Relaxed structures from a DFT study of Sn on Pb's site in PbTiO3 (P4mm)

They can include metastable forms and reference structures, such as a clean host or a free molecule. Learned potentials proposed many of the starting structures, and made any amorphous part.

A periodic cell (O36Pb11SnTi12), relaxed in r2SCAN:
60
Lattice="7.6846 -3.8423 4.4826 3.8423 7.6846 -4.4826 -3.8423 7.6846 4.4826" pbc="T T T"
Sn 3.84 7.687 -4.202
O 3.846 5.795 -2.844
Ti 5.781 5.754 -2.357
O 1.978 1.968 -0.583
O 1.931 5.765 -0.606
O 5.764 5.769 -0.599
O 1.931 9.608 -0.61
Pb -0.004 3.839 0.084
Pb 3.842 3.838 0.09
Pb 7.691 3.842 0.088
Pb -0.009 7.689 0.096
Pb 3.842 7.694 0.103
Pb 7.683 7.697 0.095
Pb -0.002 11.534 0.083
Pb 3.851 11.532 0.097
O 1.882 0.002 1.643
O -0.001 1.882 1.637
O 9.64 3.842 1.635
O 5.762 0.004 1.677
O 3.838 1.91 1.685
O 7.687 1.927 1.681
O 1.904 3.842 1.682
O 5.757 3.841 1.673
O 7.684 5.748 1.679
O 0 5.763 1.665
O 3.835 5.76 1.679
O 1.916 7.687 1.678
O 5.757 7.683 1.676
O 0.003 9.605 1.669
O 3.84 9.605 1.681
O 1.91 11.532 1.687
Ti 1.934 1.938 2.121
Ti 5.762 1.92 2.128
Ti 9.595 1.908 2.118
Ti 1.917 5.767 2.13
Ti 5.755 5.761 2.127
Ti 9.592 5.78 2.117
Ti 1.921 9.605 2.131
Ti 5.765 9.607 2.151
O 5.729 -1.875 3.904
O 1.924 1.92 3.879
O 5.765 1.918 3.887
O -1.859 5.723 3.897
O 1.915 5.767 3.889
O 5.768 5.767 3.886
O 1.92 9.607 3.892
O 5.727 9.559 3.902
Pb 3.841 3.846 4.614
Pb -0.007 7.677 4.568
Pb 3.841 7.677 4.574
O 5.773 -0.003 6.161
O 3.845 1.905 6.175
O 1.91 3.845 6.178
O 5.772 3.843 6.168
O 0 5.776 6.17
O 3.849 5.776 6.17
O 5.778 7.688 6.16
Ti 5.767 1.926 6.627
Ti 1.93 5.768 6.635
Ti 5.769 5.762 6.63

A periodic cell (O36Pb11SnTi12, charge +2), relaxed in r2SCAN:
60
Lattice="7.6846 -3.8423 4.4826 3.8423 7.6846 -4.4826 -3.8423 7.6846 4.4826" pbc="T T T"
Sn 3.838 7.655 -4.124
O 3.828 5.835 -2.85
Ti 5.776 5.739 -2.284
O 1.452 1.437 -0.659
O 1.928 9.605 -0.557
O 1.904 5.782 -0.516
O 5.718 5.758 -0.527
Pb -0.032 3.829 0.119
Pb 7.772 3.825 0.085
Pb 0.022 7.707 0.066
Pb 7.684 7.688 0.078
Pb 3.803 11.491 0.121
Pb 3.879 3.877 0.154
Pb 3.848 7.719 0.152
Pb -0.049 11.526 0.154
O 1.792 -0.03 1.633
O -0.015 1.815 1.606
O 9.724 3.834 1.61
O 7.733 5.702 1.644
O 5.83 -0.04 1.701
O 3.807 1.848 1.703
O 7.739 1.964 1.66
O 1.868 3.815 1.716
O 5.735 3.829 1.674
O 3.844 5.751 1.708
O 1.941 7.711 1.718
O 5.83 7.732 1.73
O 1.854 11.546 1.71
O -0.05 5.809 1.769
O -0.043 9.563 1.8
O 3.876 9.681 1.764
Ti 5.797 1.899 2.097
Ti 1.876 5.792 2.13
Ti 5.788 5.784 2.102
Ti 5.871 9.716 2.054
Ti 1.914 1.922 2.151
Ti 9.598 1.881 2.213
Ti 9.596 5.793 2.17
Ti 1.895 9.601 2.199
O 6.188 -2.332 3.781
O 5.824 1.889 3.848
O -2.373 6.203 3.798
O 6.265 10.1 3.768
O 1.866 1.875 3.905
O 1.932 5.849 3.887
O 5.823 5.776 3.855
O 1.911 9.573 3.955
Pb 3.882 3.872 4.325
Pb 3.805 7.666 4.533
Pb -0.034 7.651 4.596
O 3.857 1.936 5.907
O 1.944 3.861 5.913
O 3.862 5.752 5.935
O 5.726 3.849 5.953
O 5.764 0.008 6.214
O -0.004 5.763 6.25
O 5.772 7.671 6.277
Ti 2.018 5.69 6.542
Ti 5.681 2.024 6.561
Ti 5.683 5.668 6.598

A periodic cell (O36Pb11SnTi12, charge +1, atomic moments summing to 0.8 μB), relaxed in r2SCAN:
60
Lattice="7.6846 -3.8423 4.4826 3.8423 7.6846 -4.4826 -3.8423 7.6846 4.4826" pbc="T T T"
Sn 3.841 7.679 -3.937
O 3.843 5.829 -2.876
Ti 5.81 5.727 -2.355
O 1.888 1.874 -0.57
O 1.921 5.764 -0.599
O 5.76 5.755 -0.601
O 1.925 9.611 -0.603
Pb -0.017 3.848 0.067
Pb 7.699 3.837 0.06
Pb 3.849 3.857 0.08
Pb -0.01 7.687 0.089
Pb 3.847 7.7 0.105
Pb 7.675 7.706 0.088
Pb -0.017 11.526 0.072
Pb 3.857 11.517 0.097
O 1.845 -0.002 1.614
O -0.003 1.849 1.605
O 9.679 3.843 1.608
O 5.783 -0.002 1.682
O 3.833 1.891 1.683
O 7.698 1.947 1.68
O 1.891 3.838 1.687
O 5.744 3.837 1.662
O 7.693 5.732 1.679
O -0.011 5.772 1.689
O 3.833 5.754 1.671
O 1.925 7.691 1.684
O 5.767 7.69 1.683
O -0.006 9.594 1.69
O 3.844 9.62 1.69
O 1.892 11.537 1.687
Ti 5.767 1.918 2.123
Ti 9.57 1.877 2.132
Ti 1.957 1.963 2.118
Ti 1.907 5.778 2.13
Ti 5.751 5.76 2.122
Ti 9.565 5.808 2.127
Ti 1.914 9.6 2.144
Ti 5.784 9.63 2.146
O 5.825 -1.958 3.905
O 1.922 1.921 3.872
O 5.769 1.915 3.879
O -1.956 5.81 3.91
O 1.925 5.785 3.888
O 5.762 5.764 3.877
O 1.92 9.601 3.901
O 5.821 9.654 3.904
Pb 0.002 7.672 4.545
Pb 3.851 3.848 4.561
Pb 3.836 7.659 4.56
O 3.846 1.907 6.133
O 5.759 3.843 6.143
O 1.917 3.852 6.134
O 3.854 5.774 6.137
O 5.779 0.001 6.178
O 0.003 5.782 6.184
O 5.784 7.686 6.184
Ti 5.75 1.951 6.636
Ti 5.76 5.736 6.639
Ti 1.958 5.756 6.63

A periodic cell (O36Pb11SnTi12, charge +2), relaxed in r2SCAN:
60
Lattice="7.6846 -3.8423 4.4826 3.8423 7.6846 -4.4826 -3.8423 7.6846 4.4826" pbc="T T T"
Sn 3.854 7.621 -4.103
O 3.816 5.823 -2.839
Ti 5.759 5.728 -2.276
O 1.916 9.592 -0.569
O 5.705 5.748 -0.52
O 1.893 5.783 -0.513
Pb -0.067 3.817 0.108
Pb 7.758 3.832 0.079
Pb 0.001 7.693 0.071
Pb 7.67 7.676 0.08
Pb 3.785 11.481 0.124
Pb 3.86 3.883 0.158
Pb 3.829 7.718 0.168
Pb -0.068 11.501 0.164
O 1.78 -0.035 1.645
O -0.027 1.81 1.595
O 9.718 3.83 1.596
O 5.806 -0.028 1.674
O 3.783 1.85 1.709
O 7.723 1.966 1.662
O 1.849 3.814 1.726
O 5.711 3.831 1.687
O 3.824 5.749 1.722
O 7.712 5.694 1.653
O 1.92 7.71 1.725
O 5.816 7.729 1.75
O 1.84 11.537 1.717
O -0.071 5.803 1.766
O -0.066 9.557 1.81
O 3.862 9.675 1.779
Ti 5.775 1.907 2.098
Ti 1.85 5.787 2.138
Ti 5.771 5.785 2.121
Ti 5.859 9.722 2.061
Ti 1.895 1.921 2.161
Ti 9.578 1.869 2.218
Ti 9.581 5.777 2.156
Ti 1.872 9.598 2.214
O 6.062 -2.221 3.79
O 5.807 1.873 3.848
O -2.368 6.17 3.81
O -2.46 9.07 3.813
O 6.273 10.128 3.771
O 1.839 1.887 3.915
O 1.899 5.841 3.893
O 5.809 5.773 3.875
O 1.889 9.576 3.968
Pb 3.854 3.865 4.341
Pb 3.785 7.668 4.534
Pb -0.048 7.651 4.591
O 3.84 1.933 5.912
O 1.923 3.864 5.928
O 3.835 5.757 5.94
O 5.705 3.838 5.957
O 5.748 0.003 6.209
O -0.032 5.768 6.234
O 5.75 7.665 6.287
Ti 1.969 5.713 6.54
Ti 5.665 2.005 6.567
Ti 5.642 5.645 6.595

A periodic cell (O36Pb11SnTi12, charge +1, atomic moments summing to 0.8 μB), relaxed in r2SCAN:
60
Lattice="7.6846 -3.8423 4.4826 3.8423 7.6846 -4.4826 -3.8423 7.6846 4.4826" pbc="T T T"
Sn 3.884 7.719 -3.948
O 3.848 5.841 -2.884
Ti 5.805 5.731 -2.351
O 1.81 1.799 -0.567
O 5.743 5.744 -0.596
O 1.937 5.789 -0.602
O 1.911 9.607 -0.599
Pb 7.719 3.833 0.058
Pb -0.017 3.852 0.067
Pb 3.87 3.875 0.09
Pb -0.007 7.689 0.09
Pb 3.844 7.7 0.101
Pb 7.689 7.716 0.083
Pb -0.017 11.533 0.08
Pb 3.855 11.521 0.098
O 1.857 0.006 1.643
O 0.005 1.864 1.629
O 9.692 3.854 1.593
O 5.79 0.003 1.677
O 3.836 1.898 1.68
O 7.708 1.959 1.676
O 1.899 3.843 1.683
O 5.747 3.842 1.656
O 7.699 5.737 1.668
O -0.007 5.78 1.69
O 3.836 5.759 1.665
O 1.933 7.695 1.685
O 5.775 7.693 1.668
O -0.01 9.591 1.714
O 3.844 9.628 1.681
O 1.892 11.541 1.689
Ti 5.775 1.921 2.114
Ti 9.582 1.885 2.13
Ti 1.966 1.973 2.132
Ti 1.906 5.781 2.133
Ti 5.759 5.766 2.109
Ti 9.569 5.81 2.131
Ti 1.911 9.602 2.147
Ti 5.784 9.628 2.134
O 5.859 -1.95 3.896
O 1.939 1.941 3.886
O 5.775 1.916 3.869
O -1.954 5.837 3.906
O 1.925 5.788 3.89
O 5.779 5.779 3.866
O 1.936 9.606 3.904
O 5.799 9.627 3.891
Pb 3.846 3.847 4.548
Pb 0.005 7.673 4.553
Pb 3.841 7.668 4.554
O 3.852 1.909 6.128
O 5.756 3.845 6.122
O 1.919 3.857 6.134
O 3.859 5.775 6.114
O 5.783 0.006 6.178
O 0.005 5.784 6.195
O 5.792 7.687 6.204
Ti 5.754 1.955 6.633
Ti 5.747 5.725 6.639
Ti 1.968 5.762 6.621

A periodic cell (O69Pb22SnTi23), relaxed in r2SCAN:
115
Lattice="-11.5269 3.8423 0 0 -11.5269 4.4826 -3.8423 7.6846 8.9651" pbc="T T T"
Sn -11.523 3.847 0.314
O -1.877 0 1.639
O -11.525 1.963 1.644
O -9.641 3.843 1.647
O -3.838 -1.906 1.685
O -9.616 0.004 1.688
O -5.764 0.006 1.679
O -7.686 1.934 1.69
O -3.836 1.909 1.688
Ti -9.607 -1.922 2.138
Ti -5.764 -1.912 2.132
Ti -1.931 -1.931 2.121
Ti -9.591 1.91 2.128
Ti -5.76 1.923 2.14
Ti -1.93 1.933 2.126
O -5.765 -5.764 3.896
O -1.915 -5.769 3.894
O -9.56 -5.723 3.914
O -9.608 -1.925 3.896
O -5.761 -1.916 3.89
O -1.917 -1.917 3.876
O -9.608 1.922 3.881
O -5.762 1.919 3.897
O -1.914 1.914 3.879
O -9.606 5.758 3.883
Pb -7.689 -7.684 4.574
Pb -3.84 -7.684 4.577
Pb -11.525 -3.849 4.572
Pb -7.681 -3.842 4.579
Pb -3.842 -3.842 4.586
Pb -11.525 -0.001 4.584
Pb -7.681 0 4.588
Pb -3.842 0.005 4.587
Pb -11.524 3.845 4.588
Pb -7.674 3.845 4.591
Pb -3.838 3.855 4.594
O -11.523 -5.804 6.128
O -5.754 -7.688 6.165
O -1.903 -7.689 6.17
O -7.682 -5.774 6.175
O -3.834 -5.765 6.162
O -9.614 -3.844 6.171
O -5.759 -3.847 6.165
O -1.917 -3.841 6.158
O -11.522 -1.917 6.159
O -7.684 -1.92 6.167
O -3.839 -1.919 6.159
O -9.605 0.001 6.161
O -5.76 -0.001 6.165
O -11.525 1.923 6.16
O -7.683 1.92 6.167
O -3.839 1.923 6.167
O -13.444 3.842 6.161
O -9.603 3.84 6.162
O -5.763 3.842 6.168
O -11.524 5.763 6.163
O -7.683 5.762 6.164
O -13.441 7.684 6.165
Ti -5.753 -5.768 6.62
Ti -1.913 -5.76 6.615
Ti -9.587 -5.749 6.612
Ti -9.604 -1.917 6.62
Ti -5.76 -1.924 6.617
Ti -1.919 -1.921 6.618
Ti -9.604 1.919 6.62
Ti -5.761 1.921 6.622
Ti -13.445 5.765 6.62
Ti -9.602 5.763 6.616
Ti -5.759 5.768 6.642
O -5.755 -5.766 8.377
O -13.443 -1.917 8.372
O -9.605 -1.918 8.377
O -5.759 -1.923 8.374
O -13.446 1.921 8.373
O -9.607 1.921 8.376
O -5.76 1.924 8.38
O -5.804 5.722 8.394
O -13.446 5.766 8.378
O -9.599 5.764 8.374
O -13.4 9.567 8.392
Pb -11.526 -3.834 9.072
Pb -7.673 -3.839 9.073
Pb -3.84 -3.84 9.102
Pb -11.532 0.004 9.075
Pb -7.681 -0.002 9.076
Pb -3.841 -0.008 9.076
Pb -11.53 3.84 9.076
Pb -7.685 3.842 9.062
Pb -3.841 3.848 9.056
Pb -11.527 7.687 9.059
Pb -7.679 7.688 9.052
O -9.602 -3.843 10.649
O -11.524 -1.922 10.645
O -7.683 -1.919 10.649
O -3.841 1.919 10.648
O -3.84 -5.775 10.66
O -5.774 -3.842 10.659
O -3.841 -1.908 10.661
O -13.434 0.002 10.659
O -9.605 0.003 10.654
O -5.764 0 10.65
O -11.526 1.926 10.651
O -7.682 1.926 10.653
O -13.445 3.844 10.651
O -9.604 3.849 10.652
O -5.749 3.846 10.652
O -11.528 5.77 10.651
Ti -13.446 -1.915 11.122
Ti -9.603 -1.919 11.1
Ti -5.758 -1.923 11.125
Ti -13.449 1.921 11.127
Ti -9.605 1.926 11.102
Ti -5.76 1.919 11.101
O -9.606 -1.921 12.859
O -5.8 -1.881 12.878

A periodic cell (O69Pb22SnTi23, charge +2), relaxed in r2SCAN:
115
Lattice="-11.5269 3.8423 0 0 -11.5269 4.4826 -3.8423 7.6846 8.9651" pbc="T T T"
Sn -11.519 3.831 0.351
O -1.795 0 1.618
O -11.523 2.025 1.632
O -9.723 3.839 1.607
O -3.809 -1.86 1.697
O -9.639 0.037 1.69
O -5.798 0.009 1.677
O -3.797 1.872 1.677
O -7.713 1.98 1.669
Ti -5.763 -1.91 2.13
Ti -5.763 1.927 2.104
Ti -9.622 -1.94 2.155
Ti -1.926 -1.935 2.189
Ti -9.582 1.916 2.177
Ti -1.915 1.938 2.16
O -10.077 -6.24 3.791
O -5.722 -5.795 3.927
O -1.905 -5.748 3.915
O -9.606 -1.902 3.907
O -5.788 -1.931 3.888
O -1.908 -1.904 3.939
O -9.584 1.945 3.927
O -1.898 1.942 3.913
O -5.767 1.956 3.859
O -9.591 5.765 3.908
Pb -7.727 -7.701 4.54
Pb -11.517 -3.87 4.546
Pb -3.865 -7.647 4.579
Pb -7.643 -3.786 4.585
Pb -3.823 -3.83 4.601
Pb -11.5 0.015 4.606
Pb -7.671 0.045 4.599
Pb -3.844 0.028 4.625
Pb -3.844 3.82 4.57
Pb -11.504 3.885 4.634
Pb -7.646 3.896 4.664
O -5.728 -7.699 6.109
O -1.864 -7.723 6.124
O -11.516 -5.872 6.087
O -7.721 -5.83 6.117
O -9.631 -3.88 6.139
O -5.784 -3.853 6.148
O -11.504 -1.921 6.136
O -7.692 -1.945 6.125
O -3.828 -5.787 6.155
O -1.907 -3.838 6.183
O -3.845 -1.921 6.189
O -9.583 0.014 6.204
O -5.775 0.021 6.177
O -11.498 1.942 6.193
O -3.844 1.923 6.199
O -7.665 1.96 6.202
O -13.447 3.866 6.181
O -9.583 3.877 6.226
O -11.526 5.79 6.222
O -5.719 3.9 6.272
O -7.64 5.828 6.298
O -13.483 7.732 6.266
Ti -9.591 -5.751 6.638
Ti -5.776 -5.784 6.57
Ti -1.884 -5.768 6.582
Ti -9.605 -1.912 6.606
Ti -5.769 -1.893 6.605
Ti -1.893 -1.892 6.614
Ti -5.658 5.875 6.577
Ti -9.585 1.944 6.657
Ti -5.756 1.958 6.675
Ti -13.445 5.792 6.666
Ti -9.59 5.786 6.69
O -5.807 -5.81 8.322
O -13.391 -1.963 8.335
O -5.274 6.253 8.293
O -13.894 10.056 8.287
O -9.603 -1.933 8.367
O -5.811 -1.886 8.357
O -5.77 1.914 8.432
O -13.402 1.963 8.37
O -9.573 1.96 8.422
O -13.443 5.753 8.426
O -9.64 5.796 8.45
Pb -3.835 -3.838 8.821
Pb -3.842 0.036 9.041
Pb -11.545 -3.803 9.147
Pb -7.722 -3.829 9.063
Pb -11.475 -0.013 9.052
Pb -7.654 -0.035 9.126
Pb -11.565 3.807 9.12
Pb -7.733 3.78 9.112
Pb -3.836 3.87 9.083
Pb -11.497 7.626 9.089
Pb -7.631 7.69 9.059
O -3.838 -5.724 10.417
O -5.725 -3.838 10.419
O -3.842 -1.946 10.422
O -13.473 0 10.414
O -9.623 -3.825 10.693
O -7.647 -1.962 10.75
O -9.568 -0.006 10.683
O -5.728 -0.033 10.74
O -7.668 1.944 10.668
O -3.841 1.935 10.658
O -9.589 3.841 10.671
O -5.724 3.879 10.67
O -11.539 5.771 10.657
O -11.56 -1.871 10.751
O -11.557 1.882 10.762
O -13.48 3.804 10.752
Ti -5.676 -2.005 11.046
Ti -13.531 -1.828 11.048
Ti -13.542 1.825 11.041
Ti -9.619 1.905 11.134
Ti -5.747 1.907 11.125
Ti -9.597 -1.923 11.163
O -5.332 -2.356 12.77
O -9.593 -1.924 12.915

A periodic cell (O69Pb22SnTi23, charge +1, atomic moments summing to 0.8 μB), relaxed in r2SCAN:
115
Lattice="-11.5269 3.8423 0 0 -11.5269 4.4826 -3.8423 7.6846 8.9651" pbc="T T T"
Sn -11.526 3.843 0.506
O -1.839 0.004 1.606
O -11.525 2.002 1.606
O -9.683 3.844 1.605
O -3.841 -1.887 1.677
O -9.629 0.005 1.677
O -5.778 0.009 1.667
O -3.832 1.896 1.678
O -7.688 1.95 1.676
Ti -1.962 -1.962 2.113
Ti -9.613 -1.935 2.129
Ti -5.778 -1.91 2.124
Ti -9.562 1.883 2.117
Ti -5.761 1.926 2.126
Ti -1.956 1.968 2.119
O -9.636 -5.799 3.912
O -5.751 -5.773 3.892
O -1.911 -5.773 3.886
O -9.607 -1.93 3.886
O -5.78 -1.923 3.881
O -1.923 -1.924 3.865
O -9.598 1.92 3.869
O -5.763 1.925 3.881
O -1.919 1.931 3.871
O -9.594 5.767 3.87
Pb -7.684 -7.687 4.537
Pb -11.522 -3.843 4.541
Pb -3.845 -7.671 4.56
Pb -7.668 -3.829 4.569
Pb -3.84 -3.84 4.582
Pb -11.518 0.005 4.581
Pb -7.677 0.006 4.59
Pb -3.844 0.007 4.591
Pb -11.52 3.85 4.602
Pb -7.665 3.856 4.603
Pb -3.839 3.856 4.597
O -5.741 -7.69 6.142
O -11.522 -5.841 6.09
O -3.826 -5.772 6.15
O -11.516 -1.914 6.147
O -1.889 -7.687 6.156
O -7.682 -5.795 6.156
O -9.623 -3.844 6.16
O -5.766 -3.849 6.151
O -1.914 -3.835 6.155
O -7.686 -1.932 6.154
O -3.839 -1.922 6.156
O -9.599 0.009 6.165
O -5.763 0.003 6.16
O -11.519 1.926 6.157
O -7.681 1.928 6.168
O -3.838 1.922 6.169
O -13.445 3.848 6.155
O -9.599 3.849 6.162
O -5.756 3.853 6.181
O -11.522 5.768 6.161
O -7.674 5.773 6.183
O -13.447 7.695 6.182
Ti -5.744 -5.771 6.603
Ti -9.558 -5.719 6.601
Ti -1.903 -5.747 6.605
Ti -9.604 -1.904 6.615
Ti -5.759 -1.919 6.607
Ti -1.915 -1.913 6.612
Ti -9.601 1.929 6.624
Ti -5.76 1.927 6.623
Ti -13.443 5.771 6.621
Ti -9.599 5.771 6.62
Ti -5.741 5.787 6.637
O -5.753 -5.774 8.358
O -13.434 -1.917 8.36
O -9.602 -1.916 8.372
O -5.762 -1.923 8.364
O -13.44 1.927 8.369
O -9.595 1.937 8.383
O -5.762 1.926 8.382
O -13.443 5.767 8.38
O -9.608 5.779 8.38
O -5.723 5.806 8.394
O -13.478 9.645 8.393
Pb -3.844 3.843 9.024
Pb -11.519 7.673 9.042
Pb -7.679 7.687 9.02
Pb -11.531 -3.822 9.085
Pb -7.672 -3.837 9.073
Pb -3.836 -3.841 9.053
Pb -11.524 0.005 9.07
Pb -7.673 -0.009 9.075
Pb -3.839 -0.009 9.058
Pb -11.538 3.833 9.067
Pb -7.7 3.83 9.051
O -3.836 -5.763 10.627
O -9.605 -3.838 10.648
O -5.76 -3.841 10.621
O -3.835 -1.915 10.623
O -13.44 0.003 10.627
O -7.677 1.937 10.642
O -3.841 1.919 10.637
O -5.739 3.848 10.642
O -9.599 3.851 10.643
O -11.535 5.776 10.637
O -11.528 -1.911 10.662
O -7.673 -1.925 10.661
O -9.593 0.004 10.651
O -5.758 -0.008 10.661
O -11.527 1.923 10.666
O -13.448 3.833 10.661
Ti -13.459 -1.897 11.119
Ti -9.598 -1.919 11.1
Ti -5.737 -1.939 11.115
Ti -13.459 1.902 11.121
Ti -9.603 1.924 11.098
Ti -5.756 1.907 11.093
O -5.719 -1.96 12.872
O -9.599 -1.92 12.86

A periodic cell (O69Pb22SnTi23, charge +2), relaxed in r2SCAN:
115
Lattice="-11.5269 3.8423 0 0 -11.5269 4.4826 -3.8423 7.6846 8.9651" pbc="T T T"
Sn -11.493 3.812 0.373
O -1.788 -0.002 1.609
O -11.514 2.023 1.644
O -9.71 3.834 1.617
O -3.811 -1.856 1.703
O -9.632 0.034 1.7
O -5.805 0.011 1.684
O -3.802 1.866 1.682
O -7.71 1.981 1.672
Ti -5.765 -1.908 2.134
Ti -5.762 1.929 2.113
Ti -1.918 1.934 2.145
Ti -9.624 -1.949 2.164
Ti -1.93 -1.93 2.187
Ti -9.572 1.908 2.186
O -10.122 -6.28 3.788
O -5.718 -5.798 3.928
O -1.911 -5.751 3.907
O -9.604 -1.902 3.916
O -5.791 -1.931 3.893
O -1.911 -1.903 3.937
O -9.574 1.943 3.937
O -1.897 1.942 3.899
O -5.767 1.964 3.868
O -9.591 5.769 3.906
Pb -7.722 -7.706 4.543
Pb -11.526 -3.886 4.536
Pb -3.863 -7.65 4.573
Pb -7.639 -3.782 4.577
Pb -3.824 -3.831 4.598
Pb -11.501 0.013 4.601
Pb -3.843 0.032 4.629
Pb -7.67 0.051 4.604
Pb -3.85 3.824 4.572
Pb -11.503 3.889 4.638
Pb -7.639 3.903 4.678
O -5.727 -7.701 6.105
O -1.86 -7.729 6.116
O -11.514 -5.882 6.078
O -7.72 -5.829 6.112
O -9.632 -3.885 6.131
O -5.783 -3.854 6.143
O -7.693 -1.95 6.12
O -11.507 -1.921 6.128
O -3.825 -5.788 6.152
O -1.907 -3.84 6.186
O -3.845 -1.921 6.19
O -9.583 0.016 6.207
O -5.777 0.025 6.181
O -11.5 1.943 6.193
O -3.844 1.923 6.2
O -7.663 1.964 6.212
O -13.448 3.868 6.182
O -9.586 3.882 6.23
O -11.528 5.792 6.222
O -5.715 3.91 6.287
O -7.634 5.828 6.315
O -13.486 7.736 6.27
Ti -5.774 -5.783 6.566
Ti -1.886 -5.771 6.583
Ti -9.587 -5.748 6.636
Ti -9.609 -1.913 6.597
Ti -5.77 -1.891 6.605
Ti -1.894 -1.894 6.615
Ti -5.651 5.891 6.591
Ti -9.588 1.947 6.654
Ti -5.755 1.97 6.682
Ti -13.444 5.792 6.668
Ti -9.586 5.788 6.695
O -5.805 -5.807 8.318
O -13.391 -1.97 8.335
O -5.239 6.291 8.298
O -13.869 10.03 8.296
O -9.607 -1.939 8.357
O -5.819 -1.887 8.356
O -5.767 1.921 8.439
O -13.407 1.966 8.372
O -9.577 1.965 8.421
O -13.445 5.751 8.429
O -9.653 5.804 8.455
Pb -3.848 -3.836 8.829
Pb -3.85 0.036 9.042
Pb -11.544 -3.805 9.142
Pb -7.724 -3.829 9.063
Pb -11.484 -0.012 9.054
Pb -7.666 -0.021 9.114
Pb -11.572 3.802 9.132
Pb -7.739 3.781 9.113
Pb -3.821 3.871 9.087
Pb -11.495 7.625 9.089
Pb -7.625 7.701 9.051
O -3.837 -5.719 10.424
O -5.727 -3.834 10.429
O -3.852 -1.943 10.428
O -13.475 -0.003 10.412
O -9.625 -3.825 10.692
O -7.656 -1.957 10.724
O -11.557 -1.867 10.748
O -9.568 -0.004 10.68
O -5.739 -0.021 10.73
O -3.841 1.942 10.659
O -7.673 1.951 10.661
O -9.593 3.843 10.674
O -5.723 3.889 10.656
O -11.543 5.772 10.663
O -11.564 1.884 10.772
O -13.488 3.796 10.771
Ti -5.704 -1.983 11.048
Ti -13.565 1.809 11.043
Ti -13.525 -1.838 11.053
Ti -9.629 1.903 11.136
Ti -5.751 1.915 11.116
Ti -9.6 -1.923 11.157
O -5.428 -2.265 12.78
O -9.592 -1.924 12.912

A periodic cell (O36Pb11SnTi12, charge +2), relaxed in r2SCAN:
60
Lattice="7.6846 -3.8423 4.4826 3.8423 7.6846 -4.4826 -3.8423 7.6846 4.4826" pbc="T T T"
Sn 3.83 7.396 -3.939
O 3.832 5.727 -2.719
Ti 5.824 5.675 -2.245
O 1.898 1.801 -0.612
O 2.02 9.574 -0.641
O 1.846 5.717 -0.477
O 5.817 5.706 -0.489
Pb 3.836 3.834 0.133
Pb 7.707 3.826 0.11
Pb -0.01 7.701 0.075
Pb 7.695 7.661 0.076
Pb -0.026 11.461 0.121
Pb 3.854 11.459 0.083
Pb 3.858 7.729 0.169
O -0.033 1.686 1.372
O 9.705 3.757 1.649
O 1.781 -0.086 1.655
O 5.762 -0.012 1.672
O 3.779 1.852 1.719
O 7.689 1.916 1.726
O 1.794 3.805 1.701
O 5.726 3.811 1.709
O 3.823 5.724 1.709
O 7.713 5.677 1.702
O 1.929 7.695 1.696
O -0.004 9.585 1.67
O 1.893 11.518 1.696
O -0.084 5.823 1.808
O 5.805 7.727 1.777
O 3.881 9.642 1.769
Ti 1.894 1.919 2.066
Ti 5.748 1.913 2.146
Ti 1.856 5.779 2.115
Ti 5.743 5.782 2.123
Ti 9.585 5.783 2.09
Ti 5.866 9.717 2.12
Ti 1.921 9.588 2.174
Ti 9.527 1.84 2.253
O 1.751 1.908 3.821
O -2.427 6.247 3.841
O 5.735 -1.98 3.865
O 5.773 1.88 3.901
O 1.945 5.813 3.876
O 5.755 5.773 3.88
O 1.868 9.575 3.929
O 6.264 10.077 3.854
Pb 3.83 3.925 4.419
Pb 7.613 -0.029 4.542
Pb -0.045 7.684 4.545
Pb 3.761 7.629 4.567
O 3.828 1.94 5.961
O 1.91 3.859 6.012
O 5.717 3.865 6.014
O 3.829 5.772 6.111
O 5.772 0.005 6.232
O -0.032 5.766 6.183
O 5.77 7.68 6.19
Ti 5.659 2.054 6.581
Ti 5.737 5.741 6.609
Ti 1.921 5.758 6.597

A periodic cell (O36Pb11SnTi12, charge +2), relaxed in r2SCAN:
60
Lattice="7.6846 -3.8423 4.4826 3.8423 7.6846 -4.4826 -3.8423 7.6846 4.4826" pbc="T T T"
Sn 3.82 7.556 -4.018
O 3.842 5.808 -2.787
Ti 5.816 5.727 -2.257
O 1.677 1.651 -0.624
O 1.967 9.606 -0.567
O 5.769 5.748 -0.503
O 1.89 5.753 -0.489
Pb -0.026 3.803 0.102
Pb 7.764 3.835 0.104
Pb 0.02 7.709 0.074
Pb 7.705 7.691 0.09
Pb 3.84 11.494 0.115
Pb 3.877 3.866 0.156
Pb 3.871 7.727 0.159
Pb -0.025 11.514 0.15
O -0.011 1.77 1.546
O 1.804 -0.04 1.638
O 9.712 3.811 1.647
O 5.82 -0.021 1.708
O 3.812 1.857 1.713
O 7.733 1.95 1.69
O 1.852 3.817 1.725
O 5.744 3.829 1.692
O 7.74 5.705 1.668
O 3.848 5.751 1.708
O 1.952 7.712 1.71
O 5.842 7.739 1.742
O -0.008 9.588 1.741
O 1.886 11.549 1.71
O -0.051 5.829 1.811
O 3.894 9.676 1.769
Ti 1.925 1.925 2.132
Ti 5.797 1.911 2.127
Ti 1.877 5.793 2.137
Ti 5.783 5.788 2.108
Ti 5.881 9.727 2.077
Ti 9.581 1.873 2.239
Ti 9.601 5.803 2.161
Ti 1.919 9.602 2.187
O 6.089 -2.244 3.818
O -2.41 6.271 3.825
O 6.267 10.105 3.804
O 1.855 1.887 3.886
O 5.816 1.903 3.879
O 1.958 5.846 3.892
O 5.815 5.786 3.863
O 1.906 9.581 3.943
Pb 3.888 3.909 4.36
Pb 3.793 7.659 4.545
Pb -0.02 7.67 4.583
O 3.863 1.945 5.937
O 1.951 3.866 5.95
O 5.736 3.869 5.988
O 3.866 5.769 5.996
O 5.779 0.019 6.248
O 0.004 5.769 6.24
O 5.784 7.689 6.237
Ti 5.689 2.057 6.588
Ti 2.007 5.721 6.567
Ti 5.731 5.722 6.604
